Relaxed structures: AgSeO3

One point defect at a time was put into a sheet of AgSeO3: O vacancy (3-fold site); Se vacancy; Se-on-Ag antisite. The perfect cell has 20 atoms. Its lattice was held, and the atoms relaxed.

A sheet of AgSeO3, relaxed in PBEsol (our DFT code):
20
Lattice="5.4102 3.4732 0 -5.4102 3.4732 0 0 0 18.0206" pbc="T T F"
O -2.645 2.23 6.564
O -0.06 2.23 6.564
O 2.765 2.23 6.564
Ag -1.353 3.955 6.626
Ag 4.058 3.955 6.626
O -0.06 5.703 6.564
Se 1.353 1.719 7.533
Se 1.353 5.192 7.533
O -4.058 2.687 8.863
O 1.353 2.687 8.863
O -1.353 4.26 9.158
O 4.058 4.26 9.158
Se -1.353 1.754 10.488
Se -1.353 5.227 10.488
Ag -4.058 2.992 11.395
Ag 1.353 2.992 11.395
O 0.06 1.243 11.457
O -2.765 4.717 11.457
O 0.06 4.717 11.457
O 2.645 4.717 11.457

A sheet of AgSeO3, relaxed in r2SCAN (VASP):
20
Lattice="5.4249 3.5136 0 -5.4249 3.5136 0 0 0 18.0206" pbc="T T F"
O -2.67 2.249 6.581
O -0.043 2.249 6.581
O 2.755 2.249 6.581
Ag -1.356 3.989 6.634
Ag 4.069 3.989 6.634
O -0.043 5.762 6.581
Se 1.356 1.741 7.537
Se 1.356 5.255 7.537
O -4.069 2.697 8.875
O 1.356 2.697 8.875
O -1.356 4.33 9.146
O 4.069 4.33 9.146
Se -1.356 1.772 10.483
Se -1.356 5.286 10.483
O 0.043 1.265 11.44
Ag -4.069 3.038 11.386
Ag 1.356 3.038 11.386
O -2.755 4.778 11.44
O 0.043 4.778 11.44
O 2.67 4.778 11.44

A neutral O vacancy (3-fold site) in a sheet of AgSeO3, 20-atom cell, relaxed in PBEsol (our DFT code):
19
Lattice="5.4102 3.4732 0 -5.4102 3.4732 0 0 0 18.0206" pbc="T T F"
O -2.656 4.928 6.276
O -0.038 4.932 6.31
Ag -1.35 3.153 6.381
Ag 4.058 3.155 6.433
O -0.058 1.396 6.495
O 2.76 4.867 6.522
Se -3.972 4.354 7.322
Se 1.271 4.356 7.349
O 1.558 1.822 8.681
O 1.152 5.317 8.712
O -1.501 3.923 9.879
Se -1.501 5.721 10.205
O -0.89 1.468 10.604
Ag 1.628 4.311 10.776
Ag -4.322 4.088 11.027
O 2.561 2.349 11.257
O -0.199 5.732 11.303
Se -1.197 2.912 11.399
O -2.807 2.747 11.874

A neutral O vacancy (3-fold site) in a sheet of AgSeO3, 20-atom cell, relaxed in r2SCAN (VASP):
19
Lattice="5.4249 3.5136 0 -5.4249 3.5136 0 0 0 18.0206" pbc="T T F"
O -2.706 4.983 6.277
O -0.056 4.972 6.341
Ag -1.387 3.168 6.37
Ag 4.041 3.173 6.421
O -0.073 1.39 6.48
O 2.717 4.89 6.496
Se -4.016 4.381 7.29
Se 1.258 4.399 7.353
O 1.513 1.765 8.677
O 1.187 5.377 8.704
O -1.455 3.977 9.915
Se -1.462 5.773 10.193
O -0.937 1.514 10.638
Ag 1.711 4.411 10.804
Ag -4.318 4.164 10.973
O 2.612 2.384 11.223
O -0.171 5.832 11.286
Se -1.188 2.96 11.438
O -2.789 2.848 11.924

A neutral Se vacancy in a sheet of AgSeO3, 20-atom cell, relaxed in PBEsol (our DFT code):
19
Lattice="5.4102 3.4732 0 -5.4102 3.4732 0 0 0 18.0206" pbc="T T F"
O -2.674 2.121 6.43
O -0.031 2.121 6.43
Ag -1.353 3.675 6.643
O 2.768 1.801 6.674
Ag 4.058 3.681 6.673
O -0.063 5.274 6.674
Se 1.219 1.463 7.533
Se 1.486 4.936 7.533
O 1.249 2.489 8.808
O 1.456 5.962 8.808
O 4.058 4.168 9.211
O -1.353 3.465 9.68
Se -1.353 1.952 10.25
Ag -4.062 3.512 11.347
Ag 1.357 3.512 11.347
O -2.679 1.783 11.373
O -0.026 1.783 11.373
O 2.333 1.778 11.475
O 0.372 5.251 11.475

A neutral Se vacancy in a sheet of AgSeO3, 20-atom cell, relaxed in r2SCAN (VASP):
19
Lattice="5.4249 3.5136 0 -5.4249 3.5136 0 0 0 18.0206" pbc="T T F"
O -2.701 2.185 6.471
O -0.011 2.185 6.471
O 2.75 1.813 6.68
Ag -1.356 3.734 6.679
Ag 4.069 3.727 6.688
O -0.038 5.327 6.68
Se 1.224 1.499 7.545
Se 1.489 5.012 7.545
O 1.288 2.508 8.832
O 1.425 6.022 8.832
O 4.069 4.227 9.198
O -1.356 3.473 9.649
Se -1.356 1.967 10.241
O -2.674 1.796 11.344
O -0.039 1.796 11.344
Ag -4.076 3.539 11.305
Ag 1.363 3.539 11.305
O 2.334 1.785 11.464
O 0.378 5.298 11.464

A neutral Se-on-Ag antisite in a sheet of AgSeO3, 20-atom cell, relaxed in PBEsol (our DFT code):
20
Lattice="5.4102 3.4732 0 -5.4102 3.4732 0 0 0 18.0206" pbc="T T F"
Se -2.046 3.192 5.824
O 2.478 5.259 6.096
O -3.174 4.525 6.425
O -0.518 5.976 6.696
O -0.797 3.146 6.951
Ag 2.988 3.579 7.49
Se 0.91 1.09 7.705
Se 0.408 5.038 7.678
O -4.08 2.971 8.541
O 1.633 2.187 8.721
O -0.993 0.906 9.186
O -0.693 4.689 9.166
Se -0.931 2.007 10.473
Se -0.774 5.621 10.708
Ag 1.803 3.209 11.349
O -2.229 4.976 11.346
O -2.292 1.485 11.437
O 0.442 1.501 11.447
Ag -3.598 3.243 11.46
O 0.464 4.885 11.64
